Computed properties of Ti3NiRh2 (P4/mmm)

Ti3NiRh2 was built from Ti3FeRh2 (P4/mmm) by replacing Fe by Ni.

r2SCAN: meta-GGA DFT (VASP), gave the structure
PBEsol: plane-wave DFT (VASP), relaxed for itself
RPA@r2SCAN: random-phase approximation (VASP), at the r2SCAN geometry
PET-OMat-S: machine-learned potential, relaxed for itself

Computing times, on virtual CPUs of a shared Intel Xeon server
Method | k-points | One run
r2SCAN (VASP) | 12×12×4 | 3.2 min on 6 CPUs
PBEsol (VASP) | 12×12×4 | 2.8 min on 1 CPU
TPSS (VASP) | 12×12×4 | 4.1 min on 4 CPUs
RPA@r2SCAN (VASP) | n/a | 2.3 h on 16 CPUs
PET-OMat-S | n/a | under 1 s on 1 CPU
One run is the wall time to compute the 6-atom cell from scratch, at fixed geometry with those k-points, plus any analysis of its bands, orbitals and charges, which differs between methods. The RPA's time for a cell covers about twenty starts of its program, on the primitive cell and several k-meshes, which count as one run.

A machine-learned potential finds that this structure, once disturbed, distorts and gains at least 10 meV per atom. The properties listed below are for a state with no moment on Ni. The RPA's numerical error is about 5 meV per atom in a crystal with a clear gap and 15 in one without, or at times three times that, so it doesn't resolve smaller differences. Its formation energies count from magnetic elements whose own energies can be 0.1 to 0.2 eV per atom off. Optical values are for the mean permittivity over polarisations, from direct transitions, broadened by 0.1 eV or more, and lack excitons, local fields and phonons. They have a k-mesh of their own (26×26×10), which can leave them a few per cent off. Free electrons have Gaussian fillings of 0.2 eV here, and an assumed damping of 0.1 eV. In tests on known metals, the reflectance of orange or red light was typically 5 points off, but up to 30 in coloured ones such as copper and gold. In tests on known crystals, the index and extinction at 193 nm were typically 0.1 off, and at times 0.6.

The crystal is tetragonal, P4/mmm (No. 123), with a = 2.985 Å, c = 9.627 Å. Its sites are Ti 1a (0, 0, 0), 2g (0, 0, 0.343); Ni 1d (1/2, 1/2, 1/2); Rh 2h (1/2, 1/2, 0.171).

Property | r2SCAN | PBEsol | RPA@r2SCAN | PET-OMat-S
Formation energy (eV/atom) | −0.648 | −0.618 | −0.605 | −0.615
Volume per atom (Å³) | 14.30 | 13.97 | n/a | 14.49
Reflectance at 589 nm (%) | 40.3 | 42.9 | n/a | n/a
Refractive index at 589 nm | 3.01 | 3.22 | n/a | n/a
Extinction coefficient at 193 nm | 2.46 | 2.44 | n/a | n/a
Bulk modulus (GPa) | n/a | n/a | n/a | 174

It has no band gap in r2SCAN, and the states at the Fermi level are mainly Ti d and Rh d.

At 0 K, PET-OMat-S finds it unstable, with imaginary vibration in a supercell of 24 atoms (down to 69i cm⁻¹).